Relaxed structures: TaAl2

One point defect at a time was put into TaAl2: Al vacancy (site 1 of 2); O interstitial. The perfect cell has 24 atoms. Its lattice was held, and the atoms relaxed.

A neutral Al vacancy (site 1 of 2) in TaAl2 (Pnma), 24-atom cell, relaxed in r2SCAN:
23
Lattice="-5.6723 3.8271 0 5.6723 3.8271 0 0 3.8271 -8.8478" pbc="T T T"
Al -3.397 6.501 -8.335
Al 2.275 6.894 -8.335
Ta -0.599 6.718 -7.943
Ta -0.599 10.504 -7.943
Al 0.944 4.784 -6.846
Al 0.864 8.611 -6.744
Al -1.962 4.784 -6.577
Al -1.978 8.611 -6.528
Ta -3.497 6.696 -5.33
Ta 2.175 6.699 -5.33
Al -0.669 2.878 -5.04
Al -0.669 6.69 -5.04
Al 0.652 4.784 -3.795
Al 0.657 8.611 -3.775
Ta 3.468 4.784 -3.575
Ta -2.162 4.784 -3.501
Al 1.957 2.897 -2.331
Al 1.957 6.67 -2.331
Al -0.987 2.762 -1.955
Al -0.987 6.806 -1.955
Ta 0.685 0.957 -0.855
Ta 0.549 4.784 -0.92
Al -2.203 4.784 -0.572

A neutral Al vacancy (site 1 of 2) in TaAl2 (Pnma), 24-atom cell, relaxed in PBEsol:
23
Lattice="-5.6629 3.8115 0 5.6629 3.8115 0 0 3.8115 -8.8383" pbc="T T T"
Al -3.384 6.458 -8.335
Al 2.279 6.883 -8.335
Ta -0.594 6.688 -7.941
Ta -0.594 10.464 -7.941
Al 0.945 4.764 -6.84
Al 0.856 8.576 -6.729
Al -1.957 4.764 -6.567
Al -1.977 8.576 -6.527
Ta -3.49 6.668 -5.318
Ta 2.173 6.672 -5.318
Al -0.669 2.866 -5.039
Al -0.669 6.663 -5.039
Al 0.648 4.764 -3.787
Al 0.657 8.576 -3.763
Ta 3.458 4.764 -3.587
Ta -2.159 4.764 -3.499
Al 1.954 2.889 -2.328
Al 1.954 6.64 -2.328
Al -0.993 2.735 -1.943
Al -0.993 6.794 -1.943
Ta 0.54 4.764 -0.918
Ta 0.693 0.953 -0.845
Al -2.198 4.764 -0.573

A neutral O interstitial in TaAl2 (Pnma), 24-atom cell, relaxed in r2SCAN:
25
Lattice="-5.6723 3.8271 0 5.6723 3.8271 0 0 3.8271 -8.8478" pbc="T T T"
Al -3.595 6.707 -8.195
Al 2.078 6.688 -8.195
Ta -0.766 6.712 -7.895
Ta -0.766 10.51 -7.895
Al 0.803 8.611 -6.767
Al 0.725 4.784 -6.721
Al -2.167 8.611 -6.6
Al -2.076 4.784 -6.474
Ta -3.558 6.718 -5.289
Ta 2.114 6.677 -5.289
Al -0.712 2.849 -5.063
Al -0.712 6.719 -5.063
O -0.68 8.611 -4.572
Al 0.59 4.784 -3.753
Al 0.833 8.611 -3.643
Ta -2.15 4.784 -3.496
Ta 3.319 4.784 -3.435
Al 1.941 2.858 -2.251
Al 1.941 6.71 -2.251
Al -0.895 2.868 -2.002
Al -0.895 6.699 -2.002
Ta 0.621 0.957 -0.856
Ta 0.625 4.784 -0.839
Al -2.218 4.784 -0.596
Al 3.449 4.784 -0.551

A neutral O interstitial in TaAl2 (Pnma), 24-atom cell, relaxed in PBEsol:
25
Lattice="-5.6629 3.8115 0 5.6629 3.8115 0 0 3.8115 -8.8383" pbc="T T T"
Al -3.59 6.677 -8.179
Al 2.073 6.663 -8.179
Ta -0.765 6.682 -7.894
Ta -0.765 10.469 -7.894
Al 0.727 4.764 -6.717
Al 0.786 8.576 -6.745
Al -2.149 8.576 -6.574
Al -2.088 4.764 -6.481
Ta 2.109 6.65 -5.277
Ta -3.554 6.69 -5.277
Al -0.715 2.862 -5.065
Al -0.715 6.667 -5.065
O -0.683 8.576 -4.586
Al 0.595 4.764 -3.736
Al 0.83 8.576 -3.629
Ta -2.149 4.764 -3.498
Ta 3.314 4.764 -3.441
Al 1.947 2.847 -2.239
Al 1.947 6.682 -2.239
Al -0.886 2.853 -2.012
Al -0.886 6.676 -2.012
Ta 0.62 0.953 -0.848
Ta 0.619 4.764 -0.83
Al -2.213 4.764 -0.597
Al 3.446 4.764 -0.56
